Relaxed structures: RuNiGeSi

A uniaxial stress strained RuNiGeSi along [010]. Positive strain is tensile. Indices refer to the conventional cell of the ordered crystal (P21). The atoms and the rest of the lattice relaxed, so that the only stress is the imposed one.

RuNiGeSi (P21), -1% uniaxial strain along [010], relaxed in PBEsol (VASP):
{"group": "P2_1", "cell": {"a": 4.652, "b": 4.589, "c": 4.71, "beta": 90.27}, "sites": [["Ge", "2a", 0.1728, 0.6547, 0.5978], ["Ni", "2a", 0.3603, 0.1409, 0.6113], ["Ru", "2a", 0.1567, 0.8594, 0.1183], ["Si", "2a", 0.347, 0.345, 0.0817]]}

RuNiGeSi (P21), -0.5% uniaxial strain along [010], relaxed in PBEsol (VASP):
{"group": "P2_1", "cell": {"a": 4.643, "b": 4.612, "c": 4.701, "beta": 90.34}, "sites": [["Ge", "2a", 0.1729, 0.6549, 0.5978], ["Ni", "2a", 0.3597, 0.1408, 0.6115], ["Ru", "2a", 0.1564, 0.8597, 0.1182], ["Si", "2a", 0.3467, 0.3446, 0.0824]]}

RuNiGeSi (P21), +0.5% uniaxial strain along [010], relaxed in PBEsol (VASP):
{"group": "P2_1", "cell": {"a": 4.625, "b": 4.658, "c": 4.686, "beta": 90.48}, "sites": [["Ge", "2a", 0.1729, 0.1553, 0.5977], ["Ni", "2a", 0.3591, 0.6404, 0.612], ["Ru", "2a", 0.1556, 0.3606, 0.118], ["Si", "2a", 0.3463, 0.8438, 0.0834]]}

RuNiGeSi (P21), +1% uniaxial strain along [010], relaxed in PBEsol (VASP):
{"group": "P2_1", "cell": {"a": 4.616, "b": 4.681, "c": 4.678, "beta": 90.55}, "sites": [["Ge", "2a", 0.1728, 0.6555, 0.5976], ["Ni", "2a", 0.359, 0.1401, 0.6122], ["Ru", "2a", 0.1552, 0.8611, 0.1179], ["Si", "2a", 0.3462, 0.3433, 0.0838]]}

RuNiGeSi (P21), +1% uniaxial strain along [010], other dimensions held, relaxed in PBEsol (VASP):
{"group": "P2_1", "cell": {"a": 4.633, "b": 4.681, "c": 4.694, "beta": 90.41}, "sites": [["Ge", "2a", 0.1728, 0.1558, 0.5975], ["Ni", "2a", 0.36, 0.6394, 0.6132], ["Ru", "2a", 0.155, 0.3614, 0.1183], ["Si", "2a", 0.346, 0.8435, 0.0829]]}
